Relaxed structures: BiInSe3

In BiInSe3, every Se atom was replaced by S or Te. Each began in the structure of BiInSe3, and the atoms and the lattice relaxed within its symmetry.

BiInSe3 (R3m), relaxed in HSE06+D3 (VASP):
{"group": "R3m", "cell": {"a": 4.041, "c": 28.983}, "sites": [["Bi", "3a", 0, 0, 0.0014], ["In", "3a", 0, 0, 0.2049], ["Se", "3a", 0, 0, 0.3889], ["Se", "3a", 0, 0, 0.5993], ["Se", "3a", 0, 0, 0.8272]]}

BiInSe3 (R3m), relaxed in rVV10 (our DFT code):
{"group": "R3m", "cell": {"a": 4.145, "c": 28.434}, "sites": [["Bi", "3a", 0, 0, 0.0039], ["In", "3a", 0, 0, 0.2025], ["Se", "3a", 0, 0, 0.3939], ["Se", "3a", 0, 0, 0.5991], ["Se", "3a", 0, 0, 0.8222]]}

BiInSe3 (R3m), relaxed in r2SCAN+D4 (VASP):
{"group": "R3m", "cell": {"a": 4.053, "c": 28.934}, "sites": [["Bi", "3a", 0, 0, 0.9982], ["In", "3a", 0, 0, 0.7955], ["Se", "3a", 0, 0, 0.1738], ["Se", "3a", 0, 0, 0.401], ["Se", "3a", 0, 0, 0.6101]]}

BiInSe3 (R3m), relaxed in SCAN+rVV10 (VASP):
{"group": "R3m", "cell": {"a": 4.047, "c": 28.717}, "sites": [["Bi", "3a", 0, 0, 0.0023], ["In", "3a", 0, 0, 0.204], ["Se", "3a", 0, 0, 0.3912], ["Se", "3a", 0, 0, 0.5989], ["Se", "3a", 0, 0, 0.8253]]}

BiInSe3 (R3m), relaxed in LDA (SIESTA):
{"group": "R3m", "cell": {"a": 4.053, "c": 27.594}, "sites": [["Bi", "3a", 0, 0, 0.9959], ["In", "3a", 0, 0, 0.7976], ["Se", "3a", 0, 0, 0.1789], ["Se", "3a", 0, 0, 0.4016], ["Se", "3a", 0, 0, 0.6043]]}

BiInS3 (R3m), relaxed in rVV10 (our DFT code):
{"group": "R3m", "cell": {"a": 3.98, "c": 27.273}, "sites": [["Bi", "3a", 0, 0, 0.0039], ["In", "3a", 0, 0, 0.2022], ["S", "3a", 0, 0, 0.392], ["S", "3a", 0, 0, 0.5989], ["S", "3a", 0, 0, 0.8247]]}

BiInS3 (R3m), relaxed in r2SCAN+D3(BJ) (our DFT code):
{"group": "R3m", "cell": {"a": 3.901, "c": 27.5}, "sites": [["Bi", "3a", 0, 0, 0.9977], ["In", "3a", 0, 0, 0.7962], ["S", "3a", 0, 0, 0.1725], ["S", "3a", 0, 0, 0.4013], ["S", "3a", 0, 0, 0.6107]]}

BiInS3 (R3m), relaxed in r2SCAN+D4 (VASP):
{"group": "R3m", "cell": {"a": 3.906, "c": 27.664}, "sites": [["Bi", "3a", 0, 0, 0.998], ["In", "3a", 0, 0, 0.796], ["S", "3a", 0, 0, 0.1719], ["S", "3a", 0, 0, 0.4012], ["S", "3a", 0, 0, 0.6113]]}

BiInS3 (R3m), relaxed in SCAN+rVV10 (VASP):
{"group": "R3m", "cell": {"a": 3.899, "c": 27.348}, "sites": [["Bi", "3a", 0, 0, 0.0027], ["In", "3a", 0, 0, 0.2033], ["S", "3a", 0, 0, 0.3904], ["S", "3a", 0, 0, 0.5984], ["S", "3a", 0, 0, 0.8267]]}

BiInS3 (R3m), relaxed in LDA (SIESTA):
{"group": "R3m", "cell": {"a": 3.899, "c": 26.167}, "sites": [["Bi", "3a", 0, 0, 0.0045], ["In", "3a", 0, 0, 0.2014], ["S", "3a", 0, 0, 0.3955], ["S", "3a", 0, 0, 0.5982], ["S", "3a", 0, 0, 0.822]]}

BiInTe3 (R3m), relaxed in HSE06+D3 (VASP):
{"group": "R3m", "cell": {"a": 4.309, "c": 30.696}, "sites": [["Bi", "3a", 0, 0, 0.0016], ["In", "3a", 0, 0, 0.2049], ["Te", "3a", 0, 0, 0.3909], ["Te", "3a", 0, 0, 0.6001], ["Te", "3a", 0, 0, 0.8242]]}

BiInTe3 (R3m), relaxed in rVV10 (our DFT code):
{"group": "R3m", "cell": {"a": 4.43, "c": 30.344}, "sites": [["Bi", "3a", 0, 0, 0.9966], ["In", "3a", 0, 0, 0.7969], ["Te", "3a", 0, 0, 0.1797], ["Te", "3a", 0, 0, 0.3998], ["Te", "3a", 0, 0, 0.6053]]}

BiInTe3 (R3m), relaxed in r2SCAN+D3(BJ) (our DFT code):
{"group": "R3m", "cell": {"a": 4.318, "c": 30.824}, "sites": [["Bi", "3a", 0, 0, 0.0015], ["In", "3a", 0, 0, 0.205], ["Te", "3a", 0, 0, 0.3911], ["Te", "3a", 0, 0, 0.5999], ["Te", "3a", 0, 0, 0.824]]}

BiInTe3 (R3m), relaxed in r2SCAN+D4 (VASP):
{"group": "R3m", "cell": {"a": 4.327, "c": 31.038}, "sites": [["Bi", "3a", 0, 0, 0.0012], ["In", "3a", 0, 0, 0.2053], ["Te", "3a", 0, 0, 0.3904], ["Te", "3a", 0, 0, 0.6], ["Te", "3a", 0, 0, 0.8246]]}

BiInTe3 (R3m), relaxed in SCAN+rVV10 (VASP):
{"group": "R3m", "cell": {"a": 4.316, "c": 30.544}, "sites": [["Bi", "3a", 0, 0, 0.0017], ["In", "3a", 0, 0, 0.205], ["Te", "3a", 0, 0, 0.392], ["Te", "3a", 0, 0, 0.5998], ["Te", "3a", 0, 0, 0.8231]]}

BiInTe3 (R3m), relaxed in LDA (SIESTA):
{"group": "R3m", "cell": {"a": 4.32, "c": 29.273}, "sites": [["Bi", "3a", 0, 0, 0.0037], ["In", "3a", 0, 0, 0.2031], ["Te", "3a", 0, 0, 0.3966], ["Te", "3a", 0, 0, 0.5992], ["Te", "3a", 0, 0, 0.819]]}

BiInS3 (R3m), held on the lattice of BiInSe3, relaxed in HSE06+D3 (VASP):
{"group": "R3m", "cell": {"a": 4.04, "c": 29.013}, "sites": [["Bi", "3a", 0, 0, 0.9974], ["In", "3a", 0, 0, 0.2082], ["S", "3a", 0, 0, 0.3786], ["S", "3a", 0, 0, 0.6], ["S", "3a", 0, 0, 0.8375]]}

BiInS3 (R3m), held on the lattice of BiInSe3, relaxed in rVV10 (our DFT code):
{"group": "R3m", "cell": {"a": 4.145, "c": 28.434}, "sites": [["Bi", "3a", 0, 0, 0.0002], ["In", "3a", 0, 0, 0.2055], ["S", "3a", 0, 0, 0.3836], ["S", "3a", 0, 0, 0.6], ["S", "3a", 0, 0, 0.8323]]}

BiInS3 (R3m), held on the lattice of BiInSe3, relaxed in r2SCAN+D3(BJ) (our DFT code):
{"group": "R3m", "cell": {"a": 4.046, "c": 28.741}, "sites": [["Bi", "3a", 0, 0, 0.9983], ["In", "3a", 0, 0, 0.2074], ["S", "3a", 0, 0, 0.3806], ["S", "3a", 0, 0, 0.5997], ["S", "3a", 0, 0, 0.8356]]}

BiInS3 (R3m), held on the lattice of BiInSe3, relaxed in r2SCAN+D4 (VASP):
{"group": "R3m", "cell": {"a": 4.053, "c": 28.947}, "sites": [["Bi", "3a", 0, 0, 0.0022], ["In", "3a", 0, 0, 0.7921], ["S", "3a", 0, 0, 0.1636], ["S", "3a", 0, 0, 0.4002], ["S", "3a", 0, 0, 0.6203]]}

BiInS3 (R3m), held on the lattice of BiInSe3, relaxed in SCAN+rVV10 (VASP):
{"group": "R3m", "cell": {"a": 4.047, "c": 28.72}, "sites": [["Bi", "3a", 0, 0, 0.0018], ["In", "3a", 0, 0, 0.7925], ["S", "3a", 0, 0, 0.1644], ["S", "3a", 0, 0, 0.4005], ["S", "3a", 0, 0, 0.6193]]}

BiInS3 (R3m), held on the lattice of BiInSe3, relaxed in LDA (SIESTA):
{"group": "R3m", "cell": {"a": 4.053, "c": 27.595}, "sites": [["Bi", "3a", 0, 0, 0.9998], ["In", "3a", 0, 0, 0.2056], ["S", "3a", 0, 0, 0.3851], ["S", "3a", 0, 0, 0.5995], ["S", "3a", 0, 0, 0.8316]]}
